Trigonal Li2Fe2B2O7 from first principles

The starting structure is that of Na2Al2B2O7 (P-31c), with Al replaced by Fe, and Na replaced by Li.

Method
VASP relaxed the atoms and the lattice in PBE+U, with PBE PAW potentials (Li_sv, B, O, Fe_pv), a 520 eV cutoff, Gaussian smearing of 0.05 eV, U = 5.3 eV on Fe d and 5×5×2 k-points along the computed cell's own vectors. r2SCAN was run once at that geometry, with no U, from the same starting spins. The spins are collinear and spin–orbit coupling is left out, so no moment has an orbital part. An atom's moment is the part within a sphere round it, so the atoms' moments needn't add up to the cell's. In a test, such moments on V to Ni lay typically 0.2 to 0.4 μB from measured ordered moments. In a test, a search of spin orders like the one below ended with antiparallel spins for three in four known antiferromagnets, and with parallel ones for seven in eight ferromagnets.

Computing times, on virtual CPUs of a shared Intel Xeon server
Method | k-points | Work | Runs | Total CPU time
PBE+U (VASP) | 5×5×2 | 1 cell of 26 atoms, relaxed | 7 | 83 min
r2SCAN (VASP) | 5×5×2 | 1 cell of 26 atoms, fixed geometry | 1 | 37 min
A total includes any relaxation, mostly from another method's geometry, and further runs for band edges, spin states, other properties or references, whose cells and meshes can differ.

A machine-learned potential finds that the relaxed structure, once disturbed, distorts and gains about 89 meV per atom or more. The PBE+U formation energy is against the pure elements, each relaxed by the same method but with no U on Fe. It includes the fitted corrections of Wang et al. (2021) that the Materials Project uses: −0.687 eV for each O and −2.256 eV for each Fe. In a test on known compounds, such values lay typically 0.05 eV per atom from measured enthalpies, and over 0.18 in one case of ten. It doesn't show whether the crystal is stable against other compounds.

Results
Net spin moment of the 26-atom cell: PBE+U gives 0.00 μB, r2SCAN gives 0.00 μB
Formation energy: PBE+U gives −2.218 eV/atom
Volume: PBE+U gives 11.64 Å³ per atom

In PBE+U the state given has antiparallel spins that cancel, and a gap at the computed k-points. Its spins started with sizes of 5 μB on Fe. The crystal was first relaxed from a start with parallel spins, and two other patterns of signs were then tried at that geometry. The lower lay 118 meV per atom of Fe below the first state, so it was relaxed in its turn and is the one given. The first had parallel spins, with a net moment of 20.00 μB for this cell. An order that wasn't tried may lie lower. The relaxation kept the symmetry of the atoms and their starting spins. Any distortions of under 0.02 Å were then averaged out.

Structure
The crystal is trigonal (P-31c). Its 26-atom cell in fractional coordinates:
a, b, c = 4.916, 4.916, 14.46 Å; α, β, γ = 90°, 90°, 120°
Li 0 0 0.25
Li 0 0 0.5
Li 0 0 0
Li 0 0 0.75
B 0.6667 0.3333 0.9042
B 0.3333 0.6667 0.4042
B 0.3333 0.6667 0.0958
B 0.6667 0.3333 0.5958
O 0.9348 0.6269 0.9047
O 0.3731 0.0652 0.5953
O 0.9348 0.3079 0.5953
O 0.3079 0.3731 0.4047
O 0.0652 0.6921 0.4047
O 0.6921 0.0652 0.9047
O 0.6269 0.6921 0.0953
O 0.0652 0.3731 0.0953
O 0.3079 0.9348 0.0953
O 0.6921 0.6269 0.5953
O 0.3731 0.3079 0.9047
O 0.6269 0.9348 0.4047
O 0.6667 0.3333 0.25
O 0.3333 0.6667 0.75
Fe 0.3333 0.6667 0.6241
Fe 0.6667 0.3333 0.1241
Fe 0.3333 0.6667 0.8759
Fe 0.6667 0.3333 0.3759

Spin moments in μB, in the same order of atoms:
PBE+U: 0.00 0.00 0.00 0.00 −0.02 −0.02 0.02 0.02 −0.10 0.10 0.10 −0.10 −0.10 −0.10 0.10 0.10 0.10 0.10 −0.10 −0.10 0.00 0.00 4.20 4.20 −4.20 −4.20
r2SCAN: 0.00 0.00 0.00 0.00 −0.02 −0.02 0.02 0.02 −0.14 0.14 0.14 −0.14 −0.14 −0.14 0.14 0.14 0.14 0.14 −0.14 −0.14 0.00 0.00 3.98 3.98 −3.98 −3.98